Relaxed structures: SrAgSeF

The amount of As in SrAgSeF was varied, by putting it in place of one Se atom in cells of 32 and 16 atoms. In each cell the atoms and the lattice relaxed.

As substituting for Se in SrAgSeF (P4/nmm), 12.5% As, spin-polarized, relaxed in PBE (Quantum ESPRESSO):
{"group": "I4mm", "cell": {"a": 8.404, "c": 18.769}, "sites": [["Ag", "8d", 0, 0.2445, 0.4963], ["Ag", "8d", 0, 0.2501, 0.0017], ["As", "2a", 0, 0, 0.4057], ["F", "8d", 0, 0.2495, 0.7495], ["F", "8d", 0, 0.2518, 0.2509], ["Se", "2a", 0, 0, 0.9023], ["Se", "4b", 0, 0.5, 0.4041], ["Se", "8c", 0.2492, 0.2492, 0.0984], ["Sr", "2a", 0, 0, 0.1775], ["Sr", "2a", 0, 0, 0.6737], ["Sr", "4b", 0, 0.5, 0.1753], ["Sr", "8c", 0.2486, 0.2486, 0.8238]]}

As substituting for Se in SrAgSeF (P4/nmm), 25% As, relaxed in PBE (Quantum ESPRESSO):
{"group": "I4mm", "cell": {"a": 5.94, "c": 18.844}, "sites": [["Ag", "8c", 0.2445, 0.2445, 0.498], ["As", "2a", 0, 0, 0.4072], ["F", "8c", 0.249, 0.249, 0.7503], ["Se", "2a", 0, 0, 0.9064], ["Se", "4b", 0, 0.5, 0.0988], ["Sr", "2a", 0, 0, 0.1759], ["Sr", "2a", 0, 0, 0.674], ["Sr", "4b", 0, 0.5, 0.3228]]}
